Relaxed structures: Ag8Ga

Films of Ag8Ga were cut with (100) or (110) faces. Each has the bulk's composition, and bare surfaces. Indices refer to the conventional cell of the ordered crystal (I4/mmm). On the cubic axes of the simpler crystal in which Ga and Ag aren't told apart, (100) is of the type {110} and (110) is of the type {100}. The in-plane lattice was held at the bulk's, and all atoms relaxed.

The (100) surface of Ag8Ga (I4/mmm), 8.5 Å film, relaxed in r2SCAN:
18
Lattice="8.6378 0 0 0 4.1286 0 0 0 20.1422" pbc="T T F"
Ag 0 0 6.595
Ag 2.908 0 6.564
Ag 5.73 0 6.564
Ga 4.319 2.064 7.728
Ag 1.462 2.064 7.857
Ag 7.176 2.064 7.857
Ag 0 0 9.435
Ag 2.887 0 9.382
Ag 5.751 0 9.382
Ag 4.319 2.064 10.707
Ag 1.432 2.064 10.76
Ag 7.206 2.064 10.76
Ag 2.857 0 12.286
Ag 5.781 0 12.286
Ga 0 0 12.414
Ag 4.319 2.064 13.547
Ag 1.411 2.064 13.578
Ag 7.227 2.064 13.578

The (100) surface of Ag8Ga (I4/mmm), 8.5 Å film, relaxed in PBEsol:
18
Lattice="8.5364 0 0 0 4.0836 0 0 0 20.1422" pbc="T T F"
Ag 0 0 6.631
Ag 2.874 0 6.609
Ag 5.662 0 6.609
Ga 4.268 2.042 7.796
Ag 1.443 2.042 7.888
Ag 7.093 2.042 7.888
Ag 0 0 9.432
Ag 2.854 0 9.389
Ag 5.683 0 9.389
Ag 4.268 2.042 10.71
Ag 1.414 2.042 10.754
Ag 7.122 2.042 10.754
Ga 0 0 12.346
Ag 2.825 0 12.254
Ag 5.712 0 12.254
Ag 1.394 2.042 13.534
Ag 4.268 2.042 13.511
Ag 7.142 2.042 13.534

The (110) surface of Ag8Ga (I4/mmm), 12.1 Å film, relaxed in r2SCAN:
18
Lattice="6.4473 0.0016 0 -1.3229 3.9109 0 0 0 23.0403" pbc="T T F"
Ag 0 0 6.504
Ag 3.866 1.308 6.496
Ag 1.258 2.605 6.496
Ga -0.661 1.955 8.434
Ag 1.92 0.649 8.475
Ag 3.204 3.263 8.475
Ag 0 0 10.459
Ag 3.874 1.31 10.501
Ag 1.251 2.602 10.501
Ag 1.912 0.647 12.539
Ag 3.212 3.266 12.539
Ag -0.661 1.955 12.581
Ga 0 0 14.606
Ag 3.866 1.308 14.566
Ag 1.259 2.605 14.566
Ag 1.92 0.649 16.545
Ag -0.661 1.955 16.536
Ag 3.205 3.263 16.545

The (110) surface of Ag8Ga (I4/mmm), 12.1 Å film, relaxed in PBEsol:
18
Lattice="6.3722 -0.0001 0 -1.3085 3.8683 0 0 0 23.0403" pbc="T T F"
Ag 0 0 6.557
Ag 3.823 1.293 6.558
Ag 1.241 2.575 6.558
Ag 1.897 0.642 8.513
Ga -0.654 1.934 8.48
Ag 3.167 3.227 8.513
Ag 0 0 10.477
Ag 3.827 1.295 10.512
Ag 1.236 2.574 10.512
Ag 1.89 0.639 12.528
Ag 3.173 3.229 12.528
Ag -0.654 1.934 12.563
Ag 3.821 1.293 14.528
Ag 1.242 2.576 14.528
Ga 0 0 14.56
Ag 1.895 0.641 16.482
Ag -0.654 1.934 16.483
Ag 3.169 3.227 16.482
